Relaxed structures: Al6P4AsSb

One point defect at a time was put into Al6P4AsSb: P-on-Al antisite (site 2 of 6); P vacancy (site 4 of 4). The perfect cell has 36 atoms. Its lattice was held, and the atoms relaxed.

Al6P4AsSb (Cm), relaxed in PBEsol (VASP):
{"group": "Cm", "cell": {"a": 14.734, "b": 3.964, "c": 9.462, "beta": 105.78}, "sites": [["Al", "2a", 0.06, 0.5, 0.131], ["Al", "2a", 0.119, 0.5, 0.7096], ["Al", "2a", 0.2208, 0, 0.4367], ["Al", "2a", 0.2772, 0, 0.0582], ["Al", "2a", 0.3738, 0.5, 0.776], ["Al", "2a", 0.4482, 0.5, 0.3891], ["As", "2a", 0.3183, 0.5, 0.5086], ["P", "2a", 0.1012, 0, 0.5625], ["P", "2a", 0.1541, 0, 0.1823], ["P", "2a", 0.2594, 0.5, 0.9088], ["P", "2a", 0.4303, 0, 0.2395], ["Sb", "2a", 0.4877, 0, 0.8478]]}

A neutral P-on-Al antisite (site 2 of 6) in Al6P4AsSb (Cm), 36-atom cell, relaxed in PBEsol (VASP):
36
Lattice="-2.5638 0 9.1083 -7.3669 -5.946 0.0077 7.3669 -5.946 -0.0077" pbc="T T T"
P 3.903 -7.928 0.503
Al -3.426 -5.917 0.54
Al 3.941 -3.993 0.532
Al 0.538 -9.933 1.152
Al 0.538 -5.923 1.152
Al 0.597 -1.982 1.278
P 1.788 -7.928 1.57
P -5.538 -5.922 1.674
P 1.829 -3.988 1.666
P -1.631 -9.933 2.18
P -1.631 -5.923 2.18
P -1.502 -1.982 2.332
Al -1.759 -7.928 3.506
Al 5.648 -5.952 3.58
Al -1.718 -3.958 3.588
Al 2.168 -7.928 3.908
Al -5.225 -5.934 3.994
Al 2.142 -3.976 3.986
As -3.974 -7.928 4.618
As 3.4 -5.961 4.628
As -3.966 -3.949 4.635
P 0.063 -7.928 5.062
P -7.291 -5.94 5.165
P 0.076 -3.97 5.157
Al -0.105 -9.893 6.426
Al -0.105 -5.963 6.426
Al -0.082 -1.982 6.486
Al -3.878 -7.928 7.058
Al 3.479 -5.998 7.066
Al -3.888 -3.912 7.074
Sb -2.402 -9.928 7.689
Sb -2.402 -5.928 7.689
Sb -2.353 -1.982 7.798
P -5.881 -7.928 8.301
P 1.42 -5.987 8.25
P -5.947 -3.923 8.258

A neutral P vacancy (site 4 of 4) in Al6P4AsSb (Cm), 36-atom cell, spin-polarized, relaxed in PBEsol (VASP):
35
Lattice="-2.5638 0 9.1083 -7.3669 -5.946 0.0077 7.3669 -5.946 -0.0077" pbc="T T T"
Al 3.598 -7.928 0.186
Al -3.501 -5.969 0.585
Al 3.866 -3.941 0.577
Al 0.524 -9.95 1.175
Al 0.524 -5.906 1.175
P 1.749 -7.928 1.634
Al 0.138 -1.982 1.636
P -5.65 -6.001 1.725
P 1.717 -3.909 1.717
P -1.648 -9.907 2.17
P -1.648 -5.949 2.17
Al 5.824 -6.038 3.384
Al -1.543 -3.872 3.391
Al -1.73 -7.928 3.543
Al 2.202 -7.928 3.949
Al -5.16 -5.912 4.017
Al 2.207 -3.998 4.009
As 3.549 -5.997 4.544
As -3.937 -7.928 4.644
As -3.818 -3.913 4.551
P 0.108 -7.928 5.093
P -7.267 -5.982 5.166
P 0.1 -3.928 5.159
Al -0.082 -9.919 6.421
Al -0.082 -5.937 6.421
Al -0.133 -1.982 6.583
Al 3.565 -6.013 7.005
Al -3.802 -3.897 7.013
Al -3.855 -7.928 7.08
Sb -2.364 -9.929 7.696
Sb -2.364 -5.927 7.696
Sb -2.407 -1.982 8.026
P 1.509 -5.892 8.228
P -5.858 -4.018 8.236
P -5.869 -7.928 8.319
